Relaxed structures: Hf3Zr2N5

In Hf3Zr2N5, one N atom in 15 (site 2 of 3) was replaced by C or O. All runs used one cell of 30 atoms, in which the atoms and the lattice relaxed.

C substituting for N (site 2 of 3) in Hf3Zr2N5 (C2/m), 1 in 15, relaxed in r2SCAN:
30
Lattice="-4.8281 2.7875 -0.0033 0.0042 5.5823 -0.0017 1.6025 -0.9252 -13.1852" pbc="T T T"
Hf -1.592 2.809 -11.859
Hf -3.244 5.596 -11.866
Hf -0.004 5.559 -11.859
N -3.222 3.724 -10.616
C -0.003 3.725 -10.597
N -1.612 6.513 -10.616
Zr -3.241 7.429 -9.25
Zr -0.001 1.889 -9.247
Zr -1.59 4.641 -9.244
N -1.609 2.793 -7.85
N -3.224 5.584 -7.849
N 0.001 5.581 -7.85
Hf -1.613 0.931 -6.59
Hf -3.221 3.721 -6.592
Hf -0.001 3.724 -6.571
N -3.219 1.861 -5.33
N -0.001 1.859 -5.328
N -1.613 4.654 -5.33
Zr -0.003 0.002 -3.944
Zr -1.611 2.791 -3.946
Zr -3.218 5.581 -3.948
N -1.611 0.934 -2.571
N -3.222 3.719 -2.572
N 0.005 3.72 -2.57
Hf -1.607 4.651 -1.35
Hf -3.219 1.859 -1.329
Hf 0.001 1.861 -1.327
N -0.001 0 -0.02
N -1.609 2.79 -0.022
N -3.215 5.579 -0.026

C substituting for N (site 2 of 3) in Hf3Zr2N5 (C2/m), 1 in 15, relaxed in PBEsol:
30
Lattice="-4.7979 2.7701 -0.0023 0.005 5.5488 -0.0012 1.5945 -0.9206 -13.0924" pbc="T T T"
Hf -1.586 2.786 -11.781
Hf -0.001 5.533 -11.781
Hf -3.214 5.557 -11.786
N -3.2 3.7 -10.528
C 0 3.701 -10.511
N -1.599 6.473 -10.528
Zr 0 1.867 -9.175
Zr -1.588 4.618 -9.173
Zr -3.209 7.388 -9.178
N -1.596 2.776 -7.805
N 0.003 5.546 -7.805
N -3.203 5.55 -7.803
Hf -1.602 0.925 -6.543
Hf -3.199 3.698 -6.544
Hf 0.001 3.701 -6.531
N -3.198 1.849 -5.277
N 0 1.848 -5.276
N -1.601 4.625 -5.278
Zr -1.599 2.774 -3.92
Zr -3.197 5.547 -3.922
Zr 0.003 5.549 -3.92
N -1.601 0.927 -2.569
N -3.201 3.696 -2.571
N 0.005 3.698 -2.568
Hf -3.199 1.847 -1.316
Hf 0.001 1.85 -1.315
Hf -1.597 4.623 -1.332
N -1.598 2.774 -0.019
N -3.193 5.545 -0.022
N 0.003 5.549 -0.019

O substituting for N (site 2 of 3) in Hf3Zr2N5 (C2/m), 1 in 15, relaxed in r2SCAN:
30
Lattice="-4.8227 2.7844 0.002 -0.0023 5.5647 0.001 1.6117 -0.9305 -13.1924" pbc="T T T"
N 0.003 1.866 -13.181
N -1.591 4.627 -13.185
N 1.598 4.627 -13.181
Hf -0.001 0.077 -11.904
Hf -1.676 2.745 -11.903
Hf -3.138 5.521 -11.901
O 0.001 3.709 -10.65
N -1.602 0.929 -10.622
N -3.214 3.706 -10.621
Zr 0.008 1.778 -9.218
Zr -3.144 1.887 -9.217
Zr -1.68 4.679 -9.214
N -1.597 2.784 -7.863
N -3.227 5.572 -7.856
N 0.002 5.554 -7.863
Hf -3.214 3.711 -6.579
Hf 0.002 3.708 -6.616
Hf -1.609 6.492 -6.579
N 0 1.862 -5.326
N -1.599 4.632 -5.328
N -3.223 7.417 -5.324
Zr -1.606 2.783 -3.941
Zr -3.216 5.566 -3.942
Zr -0.001 5.563 -3.941
N -3.208 3.714 -2.569
N -0.008 3.713 -2.57
N -1.609 6.484 -2.569
Hf 0.001 1.855 -1.335
Hf -1.611 4.639 -1.296
Hf -3.216 7.419 -1.333

O substituting for N (site 2 of 3) in Hf3Zr2N5 (C2/m), 1 in 15, relaxed in PBEsol:
30
Lattice="-4.7936 2.7676 0.0016 -0.0023 5.5312 0.0008 1.6011 -0.9244 -13.0979" pbc="T T T"
N 0.002 1.853 -13.088
N -1.585 4.601 -13.091
N 1.589 4.602 -13.088
Hf -0.001 0.07 -11.815
Hf -1.66 2.732 -11.814
Hf -3.128 5.492 -11.815
O 0.001 3.686 -10.556
N -1.594 0.922 -10.53
N -3.195 3.686 -10.529
Zr 0.005 1.778 -9.153
Zr -3.136 1.873 -9.152
Zr -1.659 4.644 -9.149
N -1.591 2.767 -7.82
N -3.204 5.537 -7.814
N 0.001 5.525 -7.82
Hf 0.001 3.686 -6.567
Hf -1.597 0.922 -6.536
Hf -3.195 3.688 -6.535
N 0 1.85 -5.278
N -1.591 4.605 -5.279
N -3.203 7.372 -5.276
Zr -1.597 2.766 -3.916
Zr -3.196 5.532 -3.917
Zr -0.001 5.53 -3.916
N -3.19 3.692 -2.565
N -0.007 3.691 -2.566
N -1.599 6.447 -2.565
Hf -3.195 1.844 -1.321
Hf 0.001 1.843 -1.322
Hf -1.601 4.611 -1.288
